Relaxed structures: CuGaS2

In CuGaS2, a fraction x of the Ga atoms was replaced by Fe. Every composition used one cell of 16 atoms with 4 of these sites, and the atoms and the lattice relaxed.

CuGaS2 (started in Fdd2), relaxed in PBEsol (GPAW) (doubtful: it relaxed to a cell whose proportions differ from the given one's by over 8%):
{"group": "I-42d", "cell": {"a": 5.31, "c": 10.551}, "sites": [["Cu", "4a", 0, 0, 0], ["Ga", "4b", 0, 0, 0.5], ["S", "8d", 0.2437, 0.25, 0.125]]}

Cu4Ga3FeS8 (C2), spin-polarized, relaxed in PBEsol (GPAW) (doubtful: it relaxed to a cell whose proportions differ from the given one's by over 8%):
{"group": "C2", "cell": {"a": 7.467, "b": 10.524, "c": 7.475, "beta": 90.03}, "sites": [["Cu", "2a", 0, 0.5039, 0], ["Cu", "2b", 0, 0.996, 0.5], ["Cu", "4c", 0.2467, 0.7503, 0.7478], ["Fe", "2b", 0, 0.4994, 0.5], ["Ga", "2a", 0, 0.0008, 0], ["Ga", "4c", 0.2462, 0.75, 0.252], ["S", "4c", 0.0033, 0.1251, 0.2544], ["S", "4c", 0.0038, 0.6223, 0.7479], ["S", "4c", 0.246, 0.3754, 0.0039], ["S", "4c", 0.248, 0.3768, 0.4972]]}

Cu2GaFeS4 (C2), spin-polarized, relaxed in r2SCAN (VASP) (doubtful: two programs disagree under PBEsol):
{"group": "C2", "cell": {"a": 7.476, "b": 10.56, "c": 5.288, "beta": 134.96}, "sites": [["Cu", "2a", 0, 0.9996, 0], ["Cu", "2b", 0, 0.2496, 0.5], ["Fe", "2b", 0, 0.7502, 0.5], ["Ga", "2a", 0, 0.5002, 0], ["S", "4c", 0.2497, 0.3749, 0.4994], ["S", "4c", 0.2498, 0.6253, 0.9995]]}

Cu2GaFeS4 (C2), spin-polarized, relaxed in PBEsol (GPAW) (doubtful: it relaxed to a cell whose proportions differ from the given one's by over 8%):
{"group": "C2", "cell": {"a": 7.423, "b": 10.5, "c": 5.249, "beta": 134.99}, "sites": [["Cu", "2a", 0, 0, 0], ["Cu", "2b", 0, 0.75, 0.5], ["Fe", "2b", 0, 0.25, 0.5], ["Ga", "2a", 0, 0.5, 0], ["S", "4c", 0.2447, 0.1276, 0.9974], ["S", "4c", 0.2473, 0.8724, 0.492]]}

Cu4GaFe3S8 (C2), spin-polarized, not the ground state, relaxed in PBEsol (GPAW) (doubtful: it relaxed to a cell whose proportions differ from the given one's by over 8%):
{"group": "C2", "cell": {"a": 7.383, "b": 10.336, "c": 7.372, "beta": 90.05}, "sites": [["Cu", "2a", 0, 0.5041, 0], ["Cu", "2b", 0, 0.9954, 0.5], ["Cu", "4c", 0.2452, 0.7498, 0.7484], ["Fe", "2b", 0, 0.4992, 0.5], ["Fe", "4c", 0.2473, 0.75, 0.2557], ["Ga", "2a", 0, 0.0006, 0], ["S", "4c", 0.002, 0.1287, 0.7443], ["S", "4c", 0.0024, 0.6239, 0.255], ["S", "4c", 0.2455, 0.3712, 0.9962], ["S", "4c", 0.2462, 0.3767, 0.5]]}
